Crystal record: AlB3N3Sb (P3m1)

This crystal was built from AlB3N3P (P3m1; itself made from BN by substitution) by replacing P by Sb.

Structure relaxed by PBE+D3(BJ) in the program Quantum ESPRESSO. Relaxed separately: LDA (VASP).

Computing times, on virtual CPUs of a shared server
Method | k-points | One run
PBE+D3(BJ) (Quantum ESPRESSO) | 15×15×3 | 3.2 min on 2 CPUs
LDA (VASP) | 15×15×3 | not given
r2SCAN+rVV10 (VASP) | 15×15×3 | not given
One run is the wall time to compute the 8-atom cell from scratch, at fixed geometry with those k-points, plus any analysis of its bands, orbitals and charges, which differs between methods.

A machine-learned potential finds that this structure, once disturbed, distorts and gains at least 27 meV per atom. The density of states is a broadened average over interpolated bands, and can be 20% or more from the value at the Fermi level itself.

data_AlB3N3Sb
_symmetry_space_group_name_H-M 'P3m1'
_symmetry_Int_Tables_number 156
_cell_length_a 2.691
_cell_length_b 2.691
_cell_length_c 12.237
_cell_angle_alpha 90
_cell_angle_beta 90
_cell_angle_gamma 120
loop_
_atom_site_label
_atom_site_fract_x
_atom_site_fract_y
_atom_site_fract_z
B1 0.6667 0.3333 0.4369
B2 0.3333 0.6667 0.2652
B3 0.6667 0.3333 0.0959
N1 0.6667 0.3333 0.3052
N2 0.3333 0.6667 0.1329
N3 0.3333 0.6667 0.4759
Al1 0.3333 0.6667 0.6376
Sb1 0.6667 0.3333 0.9004

Formation energy (eV/atom): PBE+D3(BJ) gives −0.517, LDA gives −0.733
Volume per atom (Å³): PBE+D3(BJ) gives 9.59, LDA gives 9.53
Density of states at E_F (states/eV per atom): PBE+D3(BJ) gives 0.11, LDA gives 0.11

It has no band gap in PBE+D3(BJ), and the states at the Fermi level are mainly Al p, Sb p and Al s.